Monoclinic Ti3S5 from first principles

Ti3S5 was modelled from Ti3O5 (C2/c) by replacing O by S.

How was it computed?
The geometry is from r2SCAN (VASP, 520 eV cutoff) under symmetry constraints. Values from PBEsol (VASP) and the machine-learned potential MACE-MPA-0 follow a separate relaxation.

Computing times, on virtual CPUs of a shared Intel Xeon server
Method | k-points | One run
r2SCAN (VASP) | 6×6×4 | not given
r2SCAN (GPAW) | 6×6×4 | 24 min on 8 CPUs
PBEsol (VASP) | 6×6×4 | not given
MVS (VASP) | 6×6×4 | not given
MACE-MPA-0 | n/a | under 1 s on 1 CPU
One run is the wall time to compute the 16-atom cell from scratch, at fixed geometry with those k-points, plus any analysis of its bands, orbitals and charges, which differs between methods.

The formation energy's elemental references include the S8 molecule. The density of states is a broadened average over interpolated bands, and can be 20% or more from the value at the Fermi level itself. A review of the runs doubts the density of states from r2SCAN (VASP), PBEsol (VASP) and MVS (VASP), as the average over energy may be far from the value at the Fermi level itself, and can even change the other way.

What does the calculation predict?
Property | Method and value
Formation energy (eV/atom) | r2SCAN gives −1.542, PBEsol gives −1.416, MACE-MPA-0 gives −1.328
Volume per atom (Å³) | r2SCAN gives 18.19, PBEsol gives 17.32, MACE-MPA-0 gives 18.18
Bulk modulus (GPa) | MACE-MPA-0 gives 74
Density of states within 0.4 eV of E_F (states/eV per atom) | r2SCAN gives 0.64, PBEsol gives 0.60

It has no band gap in r2SCAN, and the states at the Fermi level are mainly Ti d. The tight-binding model GFN1-xTB disagrees on the density of states within 0.4 eV of E_F, giving 2.34 states/eV per atom. M11-L in the program VASP has no result, as it failed a test of convergence. The hybrid HSE06 in the program VASP has no result, as it failed a test of convergence.

What is known of its stability?
At 0 K, MACE-MPA-0 finds no imaginary vibration in a supercell of 64 atoms.

Where are the atoms?
data_Ti3S5
_symmetry_space_group_name_H-M 'C2/c'
_symmetry_Int_Tables_number 15
_cell_length_a 11.74
_cell_length_b 5.954
_cell_length_c 9.005
_cell_angle_alpha 90
_cell_angle_beta 112.35
_cell_angle_gamma 90
loop_
_atom_site_label
_atom_site_fract_x
_atom_site_fract_y
_atom_site_fract_z
S1 0 0.1761 0.75
S2 0.1016 0.3302 0.4469
S3 0.198 0.1626 0.1508
Ti1 0 0 0
Ti2 0.1019 0.4966 0.1862